Relaxed structures: As2Te3

The amount of O in As2Te3 was varied, by putting it in place of one As atom (6-fold site) in cells of 30, 20 and 10 atoms. In each cell the atoms and the lattice relaxed.

O substituting for As (6-fold site) in As2Te3 (C2/m), 8.33% O, relaxed in PBE+D3(BJ) (VASP):
30
Lattice="-6.5448 -6.0892 0.3235 -6.6381 6.1889 0.3109 1.0754 0.0012 -9.9993" pbc="T T T"
Te -7.066 -4.037 -9.209
Te -7.15 4.212 -9.223
Te -7.367 -0.037 -9.146
O -9.363 -0.493 -8.769
As -3.075 -1.989 -8.476
As -3.061 2.084 -8.397
Te -5.56 -2 -6.866
Te -5.579 2.121 -6.873
Te -12.079 0.115 -6.58
Te -2.013 0.073 -6.331
Te -8.677 2.15 -6.021
Te -8.641 -1.924 -5.935
As -4.567 -4.064 -5.29
As -4.545 -0.005 -5.259
As -4.668 4.165 -5.286
As -7.552 -3.945 -4.168
As -7.58 4.081 -4.165
As -7.531 0.068 -4.032
Te -3.368 -1.991 -3.308
Te -3.436 2.076 -3.284
Te -9.978 0.093 -2.876
Te -0.044 0.073 -2.693
Te -6.479 -1.907 -2.405
Te -6.576 2.205 -2.355
As -2.409 -0.006 -1.393
As -8.948 -2.101 -1.13
As -9.128 2.076 -0.923
Te -5.018 -3.963 -0.12
Te -4.919 4.187 -0.135
Te -5.262 0.135 0.026

O substituting for As (6-fold site) in As2Te3 (C2/m), 12.5% O, relaxed in PBE+D3(BJ) (VASP):
20
Lattice="-6.6562 2.2067 0.3199 -0.1889 8.1396 0.0432 1.1701 -4.1469 -9.9709" pbc="T T T"
Te -0.684 -2.149 -9.407
Te -0.601 2.032 -9.437
O -2.709 -2.48 -9.103
As -3.173 2.14 -8.402
Te -5.621 6.223 -6.855
Te -5.653 2.126 -6.788
Te -2.138 0.022 -6.3
Te -2.086 4.188 -6.29
As -4.659 4.181 -5.298
As -4.614 0.078 -5.152
As -1.146 2.024 -4.68
As -1.014 6.122 -4.165
Te -3.409 2.107 -3.254
Te -3.574 6.153 -3.18
Te 0.074 0.142 -2.769
Te -0.092 4.158 -2.395
As -2.569 8.12 -1.427
As -2.555 4.128 -1.156
Te -5.114 8.386 -0.129
Te -5.415 4.294 0.11

O substituting for As (6-fold site) in As2Te3 (C2/m), 25% O, relaxed in PBE+D3(BJ) (VASP):
10
Lattice="0.1091 -4.1425 -0.0048 6.3008 1.9023 -0.2953 -1.0196 0.0462 9.684" pbc="T T T"
Te 4.313 -0.117 0.399
O 2.276 -0.348 0.671
Te 0.251 0.007 2.551
Te 3.848 -2.13 3.246
As 1.086 -2.109 4.272
As 4.645 -0.196 5.048
Te 2.083 -0.022 6.146
Te 5.472 -2.09 7.077
As 2.889 -2.179 8.143
Te 0.26 -1.897 9.377
